Crystal record: MgPbGeSnSe4 (Imma)

This crystal was built from MgPb2SnSe4 (Cmmm; itself made from PbSe by substitution) by replacing 50% of the Pb by Ge in an ordered pattern.

How was it computed?
VASP relaxed the cell in r2SCAN, with PBE PAW potentials (Mg, Ge_d, Se, Sn_d, Pb_d), a 500 eV cutoff, Gaussian smearing of 0.02 eV. A copy was also relaxed with PBEsol (GPAW) and the machine-learned potential PET-OMat-S.

Computing times, on virtual CPUs of a shared Intel Xeon server
Method | k-points | One run
r2SCAN (VASP) | 5×5×5 | not given
r2SCAN (GPAW) | 5×5×5 | 30 min on 8 CPUs
PBEsol (GPAW) | 5×5×5 | 4.4 min on 8 CPUs
r2SCAN-L (VASP) | 5×5×5 | not given
HSE06 (VASP) | 3×3×3 | not given
PET-OMat-S | n/a | under 1 s on 1 CPU
One run is the wall time to compute the 16-atom cell from scratch, at fixed geometry with those k-points, plus any analysis of its bands, orbitals and charges, which differs between methods.

A machine-learned potential finds that this structure, once disturbed, distorts and gains at least 20 meV per atom.

Where are the atoms?
The crystal is orthorhombic (Imma). Its primitive cell in fractional coordinates:
a, b, c = 8.292, 8.292, 8.292 Å; α, β, γ = 120.15°, 60.2°, 89.95°
Mg 0 0 0
Mg 0 0.5 0.5
Se 0.2398 0.2602 0.5
Se 0.2398 0.7602 0
Se 0.7708 0.25 0.4792
Se 0.7675 0.75 0.9825
Se 0.2325 0.25 0.0175
Se 0.2292 0.75 0.5208
Se 0.7602 0.7398 0.5
Se 0.7602 0.2398 0
Sn 0.5 0 0.5
Sn 0.5 0.5 0
Ge 0.5 0 0
Ge 0 0.5 0
Pb 0.5 0.5 0.5
Pb 0 0 0.5

Mg has 6 Se at 2.81 to 2.83 Å; Sn has 6 Se at 3.04 to 3.06 Å; Ge has 6 Se at 2.93 to 2.94 Å.

What is known of its stability?
At 0 K, PET-OMat-S finds it unstable, with imaginary vibration at the zone centre (down to 122i cm⁻¹).

What does the calculation predict?
Property | r2SCAN | PBEsol | PET-OMat-S
Formation energy (eV/atom) | −0.596 | −0.552 | −0.545
Volume per atom (Å³) | 25.20 | 24.42 | 25.76
Bulk modulus (GPa) | n/a | n/a | 51

It has no band gap in r2SCAN.